Crystal record: Mn3SeO6 (R3)

This crystal was built from Mn3TeO6 (R3; itself made from Ni3TeO6 by substitution) by replacing Te by Se.

VASP relaxed the cell in PBEsol, with PBE PAW potentials (O, Mn_pv, Se), a 520 eV cutoff, Gaussian smearing of 0.1 eV. That geometry also served for LAK (VASP). A copy was also relaxed with the machine-learned potential PET-OMat-S.

Computing times, on virtual CPUs of a shared server
Method | k-points | One run
PBEsol (VASP) | 7×7×7 | 4.7 min on 2 CPUs
LAK (VASP) | 7×7×7 | 5.4 min on 6 CPUs
PET-OMat-S | n/a | under 1 s on 1 CPU
One run is the wall time to compute the 10-atom cell from scratch, at fixed geometry with those k-points, plus any analysis of its bands, orbitals and charges, which differs between methods.

The formation energy's elemental references include antiferromagnetic fcc Mn. Bulk Mn3SeO6 was computed with one antiparallel order, which can lower its symmetry. At its relaxed geometry under PBEsol, the parallel order ends about 125 meV per magnetic atom higher, and no other order was tried.

Band gap (eV): PBEsol gives 0.39, LAK gives 0.88
Formation energy (eV/atom): PBEsol gives −1.295
Spin moment per atom (μB): PBEsol gives 0.70, LAK gives 0.70
Volume per atom (Å³): PBEsol gives 10.69, PET-OMat-S gives 11.74
Bulk modulus (GPa): PET-OMat-S gives 92

In PBEsol the valence edge is mainly Mn d and O p; the conduction edge is mainly Mn d.

At 0 K, PET-OMat-S finds no imaginary vibration in a supercell of 80 atoms.

The crystal is trigonal (R3). Its primitive cell in extended XYZ format, in Å:
10
Lattice="2.5913 1.4961 4.5953 -2.5913 1.4961 4.5953 0 -2.9922 4.5953" pbc="T T T"
O 0.654 1.674 7.706
O -1.777 -0.271 7.706
O 1.123 -1.403 7.706
O 1.524 0.162 5.247
O -0.622 -1.401 5.247
O -0.902 1.239 5.247
Mn 0 0 13.433
Mn 0 0 10.637
Mn 0 0 6.977
Se 0 0 4.105